SnC8Si3 (P3m1)

This crystal was modelled from SnGe8Si3 (P3m1; itself made from Ge by substitution) by replacing Ge by C.

How was it computed?
Structure relaxed by PBEsol in the program VASP. Relaxed separately: the machine-learned potential PET-MAD-S 1.6.

Computing times, on virtual CPUs of a shared AMD EPYC server
Method | k-points | One run
PBEsol (VASP) | 12×12×2 | not given
mBEEF (VASP) | 12×12×2 | not given
r2SCAN (GPAW) | 12×12×2 | 98 s on 8 CPUs
HSE06 (VASP) | 12×12×2 | not given
PET-MAD-S 1.6 | n/a | under 1 s on 1 CPU
One run is the wall time to compute the 12-atom cell from scratch, at fixed geometry with those k-points, plus any analysis of its bands, orbitals and charges, which differs between methods. HSE06 (VASP) takes its exact exchange from every second k-point along each axis.

An atom moved by 1.2 Å as the cell relaxed, so its bonds may not be those that it was built with. The cell's proportions changed by 25% as it relaxed. A machine-learned potential finds that this structure, once disturbed, distorts and gains at least 12 meV per atom. The formation energy's elemental references include diamond-cubic C. The density of states is a broadened average over interpolated bands, and can be 20% or more from the value at the Fermi level itself.

Where are the atoms?
The crystal is trigonal (P3m1). Its primitive cell in fractional coordinates:
a, b, c = 2.783, 2.783, 17.216 Å; α, β, γ = 90°, 90°, 120°
Si 0.6667 0.3333 0.0676
Si 0.3333 0.6667 0.5424
Si 0.6667 0.3333 0.6925
C 0.6667 0.3333 0.9541
C 0.3333 0.6667 0.3796
C 0.6667 0.3333 0.4077
C 0.6667 0.3333 0.4981
C 0.3333 0.6667 0.6497
C 0.3333 0.6667 0.8332
C 0.6667 0.3333 0.8036
C 0.3333 0.6667 0.9248
Sn 0.3333 0.6667 0.2467

What does the calculation predict?
Method | Formation energy (eV/atom) | Volume per atom (Å³) | Density of states within 0.4 eV of E_F (states/eV per atom)
PBEsol | 0.531 | 9.63 | 0.10
PET-MAD-S 1.6 | 0.543 | 9.68 | n/a

It has no band gap in PBEsol. It has none in HSE06 either.

What is known of its stability?
At 0 K, PET-MAD-S 1.6 finds it unstable against strain. In PBEsol it is unstable against its elements.